Relaxed structures: VNbS4

In VNbS4, one Nb atom in 4 was replaced by Ru or W. All runs used one cell of 24 atoms, in which the atoms and the lattice relaxed.

Ru substituting for Nb in VNbS4 (P-6m2), 1 in 4, spin-polarized, relaxed in rVV10 (VASP):
{"group": "P-6m2", "cell": {"a": 6.529, "c": 12.143}, "sites": [["Nb", "3k", 0.5009, 0.0019, 0.5], ["Ru", "1b", 0, 0, 0.5], ["S", "2g", 0, 0, 0.1219], ["S", "2i", "2/3", "1/3", 0.3672], ["S", "6n", 0.0002, 0.5001, 0.122], ["S", "6n", 0.1636, 0.3273, 0.3702], ["V", "1e", "2/3", "1/3", 0], ["V", "3j", 0.1667, 0.3334, 0]]}

W substituting for Nb in VNbS4 (P-6m2), 1 in 4, spin-polarized, relaxed in rVV10 (VASP):
{"group": "P-6m2", "cell": {"a": 6.56, "c": 12.14}, "sites": [["Nb", "3k", 0.505, 0.0099, 0.5], ["S", "2g", 0, 0, 0.1218], ["S", "2i", "2/3", "1/3", 0.3643], ["S", "6n", 0.0002, 0.5001, 0.1218], ["S", "6n", 0.1649, 0.3298, 0.3704], ["V", "1e", "2/3", "1/3", 0], ["V", "3j", 0.1667, 0.3333, 0], ["W", "1b", 0, 0, 0.5]]}
